Relaxed structures: ScZrN2

In ScZrN2, every Zr atom was replaced by Ti or Sn. Each began in the structure of ScZrN2, and the atoms and the lattice relaxed within its symmetry.

ScZrN2 (P4/mmm), relaxed in TM (VASP):
{"group": "P4/mmm", "cell": {"a": 3.213, "c": 4.535}, "sites": [["N", "1b", 0, 0, 0.5], ["N", "1c", 0.5, 0.5, 0], ["Sc", "1a", 0, 0, 0], ["Zr", "1d", 0.5, 0.5, 0.5]]}

ScTiN2 (P4/mmm), relaxed in r2SCAN (VASP):
{"group": "P4/mmm", "cell": {"a": 3.091, "c": 4.359}, "sites": [["N", "1b", 0, 0, 0.5], ["N", "1c", 0.5, 0.5, 0], ["Sc", "1a", 0, 0, 0], ["Ti", "1d", 0.5, 0.5, 0.5]]}

ScTiN2 (P4/mmm), relaxed in TM (VASP):
{"group": "P4/mmm", "cell": {"a": 3.089, "c": 4.36}, "sites": [["N", "1b", 0, 0, 0.5], ["N", "1c", 0.5, 0.5, 0], ["Sc", "1a", 0, 0, 0], ["Ti", "1d", 0.5, 0.5, 0.5]]}

ScSnN2 (P4/mmm), relaxed in PBEsol (VASP):
{"group": "P4/mmm", "cell": {"a": 3.263, "c": 4.672}, "sites": [["N", "1b", 0, 0, 0.5], ["N", "1c", 0.5, 0.5, 0], ["Sc", "1a", 0, 0, 0], ["Sn", "1d", 0.5, 0.5, 0.5]]}

ScSnN2 (P4/mmm), relaxed in TM (VASP):
{"group": "P4/mmm", "cell": {"a": 3.285, "c": 4.676}, "sites": [["N", "1b", 0, 0, 0.5], ["N", "1c", 0.5, 0.5, 0], ["Sc", "1a", 0, 0, 0], ["Sn", "1d", 0.5, 0.5, 0.5]]}

ScTiN2 (P4/mmm), held on the lattice of ScZrN2, relaxed in r2SCAN (VASP):
{"group": "P4/mmm", "cell": {"a": 3.217, "c": 4.539}, "sites": [["N", "1b", 0, 0, 0.5], ["N", "1c", 0.5, 0.5, 0], ["Sc", "1a", 0, 0, 0], ["Ti", "1d", 0.5, 0.5, 0.5]]}

ScTiN2 (P4/mmm), held on the lattice of ScZrN2, relaxed in PBEsol (VASP):
{"group": "P4/mmm", "cell": {"a": 3.192, "c": 4.504}, "sites": [["N", "1b", 0, 0, 0.5], ["N", "1c", 0.5, 0.5, 0], ["Sc", "1a", 0, 0, 0], ["Ti", "1d", 0.5, 0.5, 0.5]]}

ScTiN2 (P4/mmm), held on the lattice of ScZrN2, relaxed in TM (VASP):
{"group": "P4/mmm", "cell": {"a": 3.213, "c": 4.535}, "sites": [["N", "1b", 0, 0, 0.5], ["N", "1c", 0.5, 0.5, 0], ["Sc", "1a", 0, 0, 0], ["Ti", "1d", 0.5, 0.5, 0.5]]}
